Computed properties of Ti3NbNiCu3 (Pmm2)

This crystal was modelled from Ti4RuCu3 (Pmm2; itself made from TiCu by substitution) by replacing Ru by Ni, then replacing 25% of the Ti by Nb in an ordered pattern.

How was it computed?
r2SCAN: meta-GGA DFT (VASP), gave the structure
PBEsol: plane-wave DFT (VASP), relaxed for itself
SevenNet-0: machine-learned potential, relaxed for itself

Computing times, on virtual CPUs of a shared Intel Xeon server
Method | k-points | One run
r2SCAN (VASP) | 13×6×7 | 3.7 min on 12 CPUs
PBEsol (VASP) | 13×6×7 | 2.8 min on 4 CPUs
SevenNet-0 | n/a | under 1 s on 1 CPU
One run is the wall time to compute the 8-atom cell from scratch, at fixed geometry with those k-points, plus any analysis of its bands, orbitals and charges, which differs between methods.

The properties listed below are for a state with no moment on Ni. The density of states is a broadened average over interpolated bands, and can be 20% or more from the value at the Fermi level itself.

What does the calculation predict?
Property | Method and value
Formation energy (eV/atom) | r2SCAN gives −0.145, PBEsol gives −0.147, SevenNet-0 gives −0.161
Volume per atom (Å³) | r2SCAN gives 14.17, PBEsol gives 13.86, SevenNet-0 gives 14.39
Bulk modulus (GPa) | SevenNet-0 gives 165
Density of states within 0.4 eV of E_F (states/eV per atom) | r2SCAN gives 0.57, PBEsol gives 0.62

It has no band gap in r2SCAN.

What is known of its stability?
At 0 K, SevenNet-0 finds no imaginary vibration in a supercell of 16 atoms. Its r2SCAN energy of mixing from Ti4NiCu3 and Nb4NiCu3 in the Pmm2 structure is −16 meV/atom.

Where are the atoms?
The crystal is orthorhombic (Pmm2). Its primitive cell in fractional coordinates:
a, b, c = 3.094, 6.204, 5.903 Å; α, β, γ = 90°, 90°, 90°
Nb 0 0.5 0.3515
Ti 0.5 0.2535 0.655
Ti 0 0 0.3583
Ti 0.5 0.7465 0.655
Cu 0.5 0.2453 0.1044
Cu 0 0 0.8918
Cu 0.5 0.7547 0.1044
Ni 0 0.5 0.8796